Crystal record: FeTeBr (R3m)

This crystal was built from CoTeBr (R3m) by replacing Co by Rh, then replacing Rh by Fe.

How was it computed?
We optimised the atoms and lattice with plane-wave rVV10 in our DFT code, keeping the symmetry. We then ran the hybrid HSE06 (VASP) and MGGAC (VASP) on the result.

Computing times, on virtual CPUs of a shared AMD EPYC server
Method | k-points | One run
rVV10 (our DFT code) | 11×11×11 | 84 s on 1 CPU
MGGAC (VASP) | 11×11×11 | not given
r2SCAN+rVV10 (VASP) | 11×11×11 | not given
HSE06 (VASP) | 10×10×10 | not given
One run is the wall time to compute the 3-atom cell from scratch, at fixed geometry with those k-points, plus any analysis of its bands, orbitals and charges, which differs between methods. HSE06 (VASP) takes its exact exchange from every second k-point along each axis.

Spin-orbit coupling is left out of the properties listed below, though the crystal holds Te. The formation energy's elemental references include the Br2 molecule. MGGAC is a meta-GGA whose exchange comes from a model hole and depends on the kinetic energy density alone. Bulk FeTeBr was computed with parallel spins. At its relaxed geometry under rVV10, the lower of two antiparallel starts ends about 75 meV per magnetic atom lower, so the moment, gap and stability given are not the ground state's. The geometry comes from the rVV10 functional, which tends to make lattice constants too large, by up to about 3%.

Where are the atoms?
data_FeTeBr
_symmetry_space_group_name_H-M 'R3m'
_symmetry_Int_Tables_number 160
_cell_length_a 3.696
_cell_length_b 3.696
_cell_length_c 18.678
_cell_angle_alpha 90
_cell_angle_beta 90
_cell_angle_gamma 120
loop_
_atom_site_label
_atom_site_fract_x
_atom_site_fract_y
_atom_site_fract_z
Fe1 0 0 0.9999
Br1 0 0 0.7467
Te1 0 0 0.2568

What does the calculation predict?
Method | Band gap (eV) | Formation energy (eV/atom) | Spin moment per atom (μB) | Volume per atom (Å³)
rVV10 | 0.06 | −0.226 | 0.34 | 24.55
HSE06 | 0.64 | n/a | 0.33 | n/a
MGGAC | n/a | n/a | 1.19 | n/a

The rVV10 gap is so narrow that the bands may be crossed or inverted. The hybrid HSE06 in our DFT code has no result, as its electronic state failed the program's own checks. PBEsol+DMFT in the program w2dynamics has no result, as it moved more charge than its fixed density allows.